Orthorhombic Sc3RhIr2Ge3 from first principles

Sc3RhIr2Ge3 was built from Sc3RhCo2Ge3 (Amm2) by replacing Co by Ir.

How was it computed?
We optimised the atoms and lattice with plane-wave r2SCAN in VASP, keeping the symmetry. For comparison we relaxed it with PBEsol (Quantum ESPRESSO) and the machine-learned potential SevenNet-l3i5.

Computing times, on virtual CPUs of a shared Intel Xeon server
Method | k-points | One run
r2SCAN (VASP) | 9×6×6 | not given
r2SCAN (GPAW) | 9×6×6 | 5.4 min on 8 CPUs
PBEsol (Quantum ESPRESSO) | 9×6×6 | not given
SevenNet-l3i5 | n/a | 1.1 s on 1 CPU
PBEsol+DMFT (w2dynamics) | 8×6×6 | not given
One run is the wall time to compute the 9-atom cell from scratch, at fixed geometry with those k-points, plus any analysis of its bands, orbitals and charges, which differs between methods. DMFT's k-points and times are for primitive cells, which can have fewer atoms, and one run covers its bands and all the iterations of its loop.

The density of states is a broadened average over interpolated bands, and can be 20% or more from the value at the Fermi level itself.

Where are the atoms?
Orthorhombic, Amm2 (No. 38), with a = 3.865 Å, b = 11.523 Å, c = 6.650 Å
Sc 2a (0, 0, 0.008), 4d (0, 0.2886, 0.133)
Ir 4e (1/2, 0.1223, 0.300)
Ge 2a (0, 0, 0.428), 4e (1/2, 0.3339, 0.422)
Rh 2b (1/2, 0, 0.668)

What does the calculation predict?
Method | Formation energy (eV/atom) | Volume per atom (Å³) | Bulk modulus (GPa) | Density of states at E_F (states/eV per atom)
r2SCAN | −1.055 | 16.45 | n/a | 0.30
PBEsol | −1.008 | 16.09 | n/a | 0.33
SevenNet-l3i5 | −0.974 | 16.75 | 144 | n/a

It has no band gap in r2SCAN, and the states at the Fermi level are mainly Sc d and Ir d. Dynamical mean-field theory (PBEsol+DMFT in w2dynamics; U = 4.5 eV and J = 0.67 eV on Rh d) describes the paramagnet at 600 K. Such results depend on U and J. The paramagnet is a Fermi liquid. It has a mass enhancement of 1.0 and no large unscreened d moment.

What is known of its stability?
At 0 K, SevenNet-l3i5 finds it unstable, with imaginary vibration in a supercell of 72 atoms (down to 47i cm⁻¹).